Relaxed structures: TlInS2

In TlInS2, every In atom was replaced by Sc, Au or Bi. Each began in the structure of TlInS2, and the atoms and the lattice relaxed within its symmetry.

TlScS2 (P63/mmc), relaxed in PBEsol:
{"group": "P6_3/mmc", "cell": {"a": 3.728, "c": 14.735}, "sites": [["S", "4f", "1/3", "2/3", 0.5961], ["Sc", "2a", 0, 0, 0], ["Tl", "2c", "1/3", "2/3", 0.25]]}

TlAuS2 (P63/mmc), unstable to distortion according to a learned potential, relaxed in PBEsol:
{"group": "P6_3/mmc", "cell": {"a": 3.81, "c": 13.072}, "sites": [["Au", "2a", 0, 0, 0], ["S", "4f", "1/3", "2/3", 0.5998], ["Tl", "2c", "1/3", "2/3", 0.25]]}

TlBiS2 (P63/mmc), relaxed in PBEsol:
{"group": "P6_3/mmc", "cell": {"a": 4.063, "c": 14.614}, "sites": [["Bi", "2a", 0, 0, 0], ["S", "4f", "1/3", "2/3", 0.6078], ["Tl", "2c", "1/3", "2/3", 0.25]]}

TlBiS2 (P63/mmc), held on the lattice of TlInS2, relaxed in PBEsol:
{"group": "P6_3/mmc", "cell": {"a": 3.832, "c": 14.671}, "sites": [["Bi", "2a", 0, 0, 0], ["S", "4f", "1/3", "2/3", 0.6125], ["Tl", "2c", "1/3", "2/3", 0.25]]}
